TbCoB4 (Pbam)

The starting structure is Materials Project mp-1208336.

VASP relaxed the atoms and the lattice in PBE, with PBE PAW potentials (B, Co, Tb_3), a 520 eV cutoff, Gaussian smearing of 0.1 eV and 5×2×8 k-points along the computed cell's own vectors. The spins are collinear and spin–orbit coupling is left out, so no moment has an orbital part. An atom's moment is the part within a sphere round it, so the atoms' moments needn't add up to the cell's.

Computing times, on virtual CPUs of a shared server
Method | k-points | Work | Runs | Total CPU time
PBE (VASP) | 5×2×8 | 1 cell of 24 atoms, relaxed | 6 | 2.3 h
A total includes any relaxation, mostly from another method's geometry, and further runs for band edges, spin states, other properties or references, whose cells and meshes can differ.

The 4f electrons of Tb are frozen in the core, as in Tb³⁺, so no computed moment includes theirs. By Hund's rules the free ion has 9 μB, from spin and orbit together, and a crystal's field can lower that. The PBE formation energy is against the pure elements, each relaxed by the same method, and has no fitted corrections. In a test on known compounds, such values lay typically 0.05 eV per atom from measured enthalpies, and over 0.18 in one case of ten. It doesn't show whether the crystal is stable against other compounds.

Property | Method and value
Net spin moment of the 24-atom cell, without the 4f electrons of Tb | PBE gives 0.00 μB
Formation energy | PBE gives −0.580 eV/atom
Volume | PBE gives 9.54 Å³ per atom

In PBE the state given has no atom with a moment of 0.1 μB or more, and no gap or one of under 0.1 eV. Its spins started with sizes of 2.5 μB on Co. The crystal was first relaxed from a start with parallel spins, and two other patterns of signs were then tried at that geometry. Both ended with much the same moments as the first. An order that wasn't tried may lie lower. The relaxation kept the symmetry of the atoms and their starting spins. Any distortions of under 0.02 Å were then averaged out.

The crystal is orthorhombic, Pbam (No. 55), with a = 5.902 Å, b = 11.435 Å, c = 3.393 Å. These and the sites are of the conventional cell, and the computed one has 24 atoms.

Element | Site | Position | Spin moment in PBE, without the 4f electrons of Tb (μB)
B | 4g | 0.3891, 0.0459, 0 | 0.00
B | 4g | 0.3606, 0.4674, 0 | 0.00
B | 4g | 0.4773, 0.1903, 0 | 0.00
B | 4g | 0.2818, 0.3158, 0 | 0.00
Co | 4h | 0.1346, 0.4108, 1/2 | 0.00
Tb | 4h | 0.1277, 0.1499, 1/2 | 0.00